Relaxed structures: TaWO4

The amount of N in TaWO4 was varied, by putting it in place of one O atom (next to 1 Ta and 2 W) in cells of 24, 12 and 6 atoms. In each cell the atoms and the lattice relaxed.

TaWO4 (Cmmm), relaxed in LDA (VASP) (doubtful: the cell's symmetry or starting geometry may have kept it from a lower structure):
{"group": "Cmmm", "cell": {"a": 6.968, "b": 7.009, "c": 2.744}, "sites": [["O", "4h", 0.2186, 0, 0.5], ["O", "4i", 0, 0.2855, 0], ["Ta", "2a", 0, 0, 0], ["W", "2c", 0, 0.5, 0.5]]}

TaWO4 (Cmmm), relaxed in revTPSS (VASP) (doubtful: the cell's symmetry or starting geometry may have kept it from a lower structure):
{"group": "Cmmm", "cell": {"a": 7.057, "b": 7.094, "c": 2.756}, "sites": [["O", "4h", 0.2191, 0, 0.5], ["O", "4i", 0, 0.2846, 0], ["Ta", "2a", 0, 0, 0], ["W", "2c", 0, 0.5, 0.5]]}

N substituting for O (next to 1 Ta and 2 W) in TaWO4 (Cmmm), 6.25% N, relaxed in LDA (VASP) (doubtful: the cells may differ in a second way, such as a distortion that only some of them made, so their differences needn't come from the stated change):
{"group": "Imm2", "cell": {"a": 6.878, "b": 11.31, "c": 6.95}, "sites": [["N", "2b", 0, 0.5, 0.2838], ["O", "2a", 0, 0, 0.2795], ["O", "2a", 0, 0, 0.7213], ["O", "2b", 0, 0.5, 0.716], ["O", "4d", 0, 0.2442, 0.7039], ["O", "4d", 0, 0.2486, 0.2986], ["O", "8e", 0.2118, 0.3735, 0.9934], ["O", "8e", 0.2142, 0.1266, 0.0058], ["Ta", "2a", 0, 0, 0.0016], ["Ta", "2b", 0, 0.5, 0.0039], ["Ta", "4d", 0, 0.2482, 0.9989], ["W", "4d", 0, 0.1123, 0.5004], ["W", "4d", 0, 0.3879, 0.4969]]}

N substituting for O (next to 1 Ta and 2 W) in TaWO4 (Cmmm), 12.5% N, relaxed in LDA (VASP) (doubtful: the cells may differ in a second way, such as a distortion that only some of them made, so their differences needn't come from the stated change):
12
Lattice="0 0.0002 5.7156 3.4245 -3.4649 2.8577 3.4245 3.4651 2.8579" pbc="T T T"
O 1.435 0.008 1.435
Ta 3.41 -3.436 2.869
O 3.41 -1.414 2.868
O 3.41 1.401 2.868
O 1.436 0.005 4.304
W 3.41 0.027 4.455
O 3.41 -1.493 5.726
N 3.41 1.498 5.725
Ta 3.41 3.434 5.729
W 3.41 0.026 6.999
O 5.385 0.008 7.15
O 5.385 0.005 10.02

N substituting for O (next to 1 Ta and 2 W) in TaWO4 (Cmmm), 25% N, relaxed in LDA (VASP) (doubtful: the cell's symmetry or starting geometry may have kept it from a lower structure):
6
Lattice="0 0 -2.8762 -3.4333 -3.4303 0 -3.4333 3.4303 0" pbc="T T T"
O -5.427 -0.001 -1.438
W -3.433 0.046 -1.438
O -1.44 -0.001 -1.438
O -3.433 -1.403 0
N -3.433 1.392 0
Ta -3.433 3.398 0

N substituting for O (next to 1 Ta and 2 W) in TaWO4 (Cmmm), 25% N, relaxed in revPBE (Quantum ESPRESSO) (doubtful: the cell's symmetry or starting geometry may have kept it from a lower structure):
6
Lattice="0 0 -2.9298 -3.4948 -3.4844 0 -3.4948 3.4844 0" pbc="T T T"
O -5.535 -0.002 -1.465
O -1.454 -0.002 -1.465
W -3.495 0.055 -1.465
O -3.495 -1.421 0
N -3.495 1.409 0
Ta -3.495 3.446 0

N substituting for O (next to 1 Ta and 2 W) in TaWO4 (Cmmm), 25% N, relaxed in revTPSS (VASP) (doubtful: the cell's symmetry or starting geometry may have kept it from a lower structure):
6
Lattice="0 0 -2.884 -3.4814 -3.473 0 -3.4814 3.473 0" pbc="T T T"
O -5.497 -0.003 -1.442
W -3.481 0.048 -1.442
O -1.466 -0.003 -1.442
O -3.481 -1.423 0
N -3.481 1.417 0
Ta -3.481 3.436 0
